Relaxed structures: TiCrC2

Films of TiCrC2 with (11-20) faces were cut to different thicknesses. Each has the bulk's composition, and bare surfaces. Indices refer to the conventional cell of the ordered crystal (R-3m). On the cubic axes of the simpler crystal in which Ti and Cr aren't told apart, (11-20) is of the type {110}. The in-plane lattice was held at the bulk's, and all atoms relaxed.

The (11-20) surface of TiCrC2 (R-3m), 4.4 Å film, relaxed in r2SCAN:
12
Lattice="5.1338 0.0009 0 -1.6951 4.8187 0 0 0 15.9296" pbc="T T F"
C 0.701 1.276 6.433
C 2.737 3.543 6.433
Ti 2.567 0 6.544
Cr -0.848 2.409 6.755
Cr 0 0 7.965
C 3.456 1.179 7.965
Ti 1.719 2.41 7.965
C -0.017 3.64 7.965
Cr -0.848 2.409 9.175
Ti 2.567 0 9.386
C 0.701 1.276 9.496
C 2.737 3.543 9.496

The (11-20) surface of TiCrC2 (R-3m), 4.4 Å film, relaxed in PBEsol:
12
Lattice="5.097 0 0 -1.6838 4.7867 0 0 0 15.9296" pbc="T T F"
C 0.698 1.261 6.444
C 2.715 3.526 6.444
Ti 2.549 0 6.55
Cr -0.842 2.393 6.756
Cr 0 0 7.965
C 3.43 1.17 7.965
Ti 1.707 2.393 7.965
C -0.017 3.616 7.965
Cr -0.842 2.393 9.174
Ti 2.549 0 9.379
C 0.698 1.261 9.486
C 2.715 3.526 9.486

The (11-20) surface of TiCrC2 (R-3m), 5.9 Å film, relaxed in r2SCAN:
16
Lattice="5.1338 0.0009 0 -1.6951 4.8187 0 0 0 17.3944" pbc="T T F"
Ti 2.567 0 6.531
C 0.688 1.28 6.457
C 2.75 3.54 6.457
Cr -0.848 2.409 6.848
Cr 0 0 7.726
C 3.465 1.177 7.927
Ti 1.719 2.41 7.9
C -0.026 3.642 7.927
Ti 2.567 0 9.494
C 0.822 1.233 9.468
C 2.617 3.587 9.468
Cr -0.848 2.409 9.668
Cr 0 0 10.546
C 3.598 1.13 10.938
Ti 1.719 2.41 10.864
C -0.159 3.689 10.938

The (11-20) surface of TiCrC2 (R-3m), 5.9 Å film, relaxed in PBEsol:
16
Lattice="5.097 0 0 -1.6838 4.7867 0 0 0 17.3944" pbc="T T F"
C 0.657 1.273 6.451
C 2.756 3.514 6.451
Ti 2.549 0 6.561
Cr -0.842 2.393 6.824
Cr 0 0 7.919
Ti 1.707 2.393 7.904
C 3.431 1.175 7.958
C -0.018 3.611 7.958
C 0.824 1.218 9.437
C 2.589 3.569 9.437
Ti 2.549 0 9.491
Cr -0.842 2.393 9.476
Cr 0 0 10.57
Ti 1.707 2.393 10.834
C 3.598 1.12 10.943
C -0.185 3.666 10.943

The (11-20) surface of TiCrC2 (R-3m), 7.3 Å film, relaxed in r2SCAN:
20
Lattice="5.1338 0.0009 0 -1.6951 4.8187 0 0 0 18.8592" pbc="T T F"
C 0.66 1.301 6.411
C 2.779 3.519 6.411
Ti 2.567 0 6.534
Cr -0.848 2.409 6.801
C 3.459 1.202 7.94
Ti 1.719 2.41 7.928
C -0.021 3.618 7.94
Cr 0 0 7.977
Ti 2.567 0 9.43
C 0.811 1.182 9.43
Cr -0.848 2.409 9.43
C 2.627 3.637 9.43
Cr 0 0 10.883
C 3.459 1.202 10.919
Ti 1.719 2.41 10.932
C -0.021 3.618 10.919
Cr -0.848 2.409 12.058
Ti 2.567 0 12.325
C 0.66 1.301 12.448
C 2.779 3.519 12.448

The (11-20) surface of TiCrC2 (R-3m), 7.3 Å film, relaxed in PBEsol:
20
Lattice="5.097 0 0 -1.6838 4.7867 0 0 0 18.8592" pbc="T T F"
C 0.658 1.283 6.425
C 2.756 3.503 6.425
Ti 2.549 0 6.554
Cr -0.842 2.393 6.812
Ti 1.707 2.393 7.941
Cr 0 0 7.985
C 3.437 1.193 7.958
C -0.024 3.594 7.958
Ti 2.549 0 9.43
C 0.804 1.175 9.43
Cr -0.842 2.393 9.43
C 2.609 3.612 9.43
Cr 0 0 10.874
C 3.437 1.193 10.901
Ti 1.707 2.393 10.919
C -0.024 3.594 10.901
Cr -0.842 2.393 12.047
Ti 2.549 0 12.305
C 0.658 1.283 12.434
C 2.756 3.503 12.434

The (11-20) surface of TiCrC2 (R-3m), 8.8 Å film, relaxed in r2SCAN:
24
Lattice="5.1338 0.0009 0 -1.6951 4.8187 0 0 0 20.3239" pbc="T T F"
C 0.655 1.308 6.397
C 2.784 3.512 6.397
Ti 2.567 0 6.528
Cr -0.848 2.409 6.793
C 3.453 1.192 7.929
Ti 1.719 2.41 7.903
C -0.014 3.627 7.929
Cr 0 0 7.962
Ti 2.567 0 9.448
C 0.801 1.177 9.415
Cr -0.848 2.409 9.406
C 2.638 3.642 9.415
Cr 0 0 10.918
C 3.486 1.233 10.909
Ti 1.719 2.41 10.876
C -0.047 3.587 10.909
Ti 2.567 0 12.421
C 0.834 1.218 12.395
Cr -0.848 2.409 12.362
C 2.605 3.602 12.395
Cr 0 0 13.531
Ti 1.719 2.41 13.796
C 3.631 1.103 13.927
C -0.192 3.717 13.927

The (11-20) surface of TiCrC2 (R-3m), 8.8 Å film, relaxed in PBEsol:
24
Lattice="5.097 0 0 -1.6838 4.7867 0 0 0 20.3239" pbc="T T F"
C 0.656 1.289 6.42
C 2.757 3.497 6.42
Ti 2.549 0 6.553
Cr -0.842 2.393 6.81
Ti 1.707 2.393 7.927
Cr 0 0 7.956
C 3.43 1.183 7.953
C -0.017 3.603 7.953
C 0.791 1.166 9.42
Cr -0.842 2.393 9.417
C 2.622 3.62 9.42
Ti 2.549 0 9.45
Cr 0 0 10.907
C 3.464 1.227 10.904
Ti 1.707 2.393 10.874
C -0.051 3.56 10.904
Ti 2.549 0 12.397
C 0.825 1.21 12.371
Cr -0.842 2.393 12.368
C 2.589 3.577 12.371
Cr 0 0 13.514
Ti 1.707 2.393 13.771
C 3.599 1.104 13.904
C -0.185 3.683 13.904
